Ga2B4As3Bi3 (P3m1)

Ga2B4As3Bi3 was derived from Ga2B4As3Sb3 (P3m1; itself made from BAs by substitution) by replacing Sb by Bi.

We optimised the atoms and lattice with plane-wave r2SCAN in our DFT code, keeping the symmetry. We then ran the hybrid HSE06 (our DFT code) on the result. For comparison we relaxed it with PBEsol (our DFT code) and the machine-learned potential MACE-MPA-0.

Computing times, on virtual CPUs of a shared AMD EPYC server
Method | k-points | One run
r2SCAN (our DFT code) | 8×8×2 | 75 s on 1 CPU
r2SCAN (VASP) | 8×8×2 | not given
PBEsol (our DFT code) | 8×8×2 | 39 s on 1 CPU
TASK (GPAW) | 8×8×2 | not given
HSE06 (our DFT code) | 8×8×2 | 1.9 min on 6 CPUs
ωB97X (VASP) | 4×4×1 | not given
MACE-MPA-0 | n/a | under 1 s on 1 CPU
One run is the wall time to compute the 12-atom cell from scratch, at fixed geometry with those k-points, plus any analysis of its bands, orbitals and charges, which differs between methods.

Spin-orbit coupling is left out of the properties listed below, though the crystal holds Bi.

Property | r2SCAN | HSE06 | PBEsol | MACE-MPA-0
Band gap (eV) | 0.00 | 0.17 | 0.00 | n/a
Formation energy (eV/atom) | 0.289 | n/a | 0.357 | 0.344
Volume per atom (Å³) | 20.22 | n/a | 19.95 | 20.29
Bulk modulus (GPa) | n/a | n/a | 81 | 82
Shear modulus (GPa) | n/a | n/a | 56 | 36
Debye temperature from elasticity (K) | n/a | n/a | 340 | 274

It has no band gap in r2SCAN. ωB97X typically makes a semiconductor's gap 4.2 eV too wide. The hybrid ωB97X in the program VASP disagrees on the band gap, giving 4.51 eV. mBJ in the program VASP has no result, as it failed a test of convergence.

At 0 K, r2SCAN finds no imaginary vibration at the zone centre. In r2SCAN it is unstable against its elements.

The crystal is trigonal (P3m1). Its primitive cell in extended XYZ format, in Å:
12
Lattice="3.8483 0 0 -1.9242 3.3328 0 0 0 18.9224" pbc="T T T"
B 1.924 1.111 13.233
B 0 2.222 10.538
B 0 0 7.354
B 1.924 1.111 4.175
Ga 0 0 16.195
Ga 0 2.222 0.612
As 0 0 18.636
As 1.924 1.111 15.303
As 0 2.222 12.591
Bi 0 0 9.722
Bi 1.924 1.111 6.549
Bi 0 2.222 3.357